Relaxed structures: Al3B2P3As2

In Al3B2P3As2, every P atom was replaced by N or Sb. Each began in the structure of Al3B2P3As2, and the atoms and the lattice relaxed within its symmetry.

Al3B2P3As2 (R3m), relaxed in PBEsol (VASP):
{"group": "R3m", "cell": {"a": 3.653, "c": 45.868}, "sites": [["Al", "3a", 0, 0, 0.4005], ["Al", "3a", 0, 0, 0.805], ["Al", "3a", 0, 0, 0.9961], ["As", "3a", 0, 0, 0.6403], ["As", "3a", 0, 0, 0.8588], ["B", "3a", 0, 0, 0.2065], ["B", "3a", 0, 0, 0.5951], ["P", "3a", 0, 0, 0.0472], ["P", "3a", 0, 0, 0.2489], ["P", "3a", 0, 0, 0.4517]]}

Al3B2N3As2 (R3m), unstable to distortion according to a learned potential, relaxed in PBEsol (VASP):
{"group": "R3m", "cell": {"a": 3.007, "c": 46.98}, "sites": [["Al", "3a", 0, 0, 0.0229], ["Al", "3a", 0, 0, 0.4105], ["Al", "3a", 0, 0, 0.7982], ["As", "3a", 0, 0, 0.6266], ["As", "3a", 0, 0, 0.8514], ["B", "3a", 0, 0, 0.205], ["B", "3a", 0, 0, 0.5818], ["N", "3a", 0, 0, 0.0644], ["N", "3a", 0, 0, 0.2374], ["N", "3a", 0, 0, 0.4517]]}

Al3B2Sb3As2 (R3m), relaxed in PBEsol (VASP):
{"group": "R3m", "cell": {"a": 3.949, "c": 49.708}, "sites": [["Al", "3a", 0, 0, 0.4004], ["Al", "3a", 0, 0, 0.8101], ["Al", "3a", 0, 0, 0.9906], ["As", "3a", 0, 0, 0.6399], ["As", "3a", 0, 0, 0.8594], ["B", "3a", 0, 0, 0.2046], ["B", "3a", 0, 0, 0.5977], ["Sb", "3a", 0, 0, 0.0438], ["Sb", "3a", 0, 0, 0.2502], ["Sb", "3a", 0, 0, 0.4533]]}
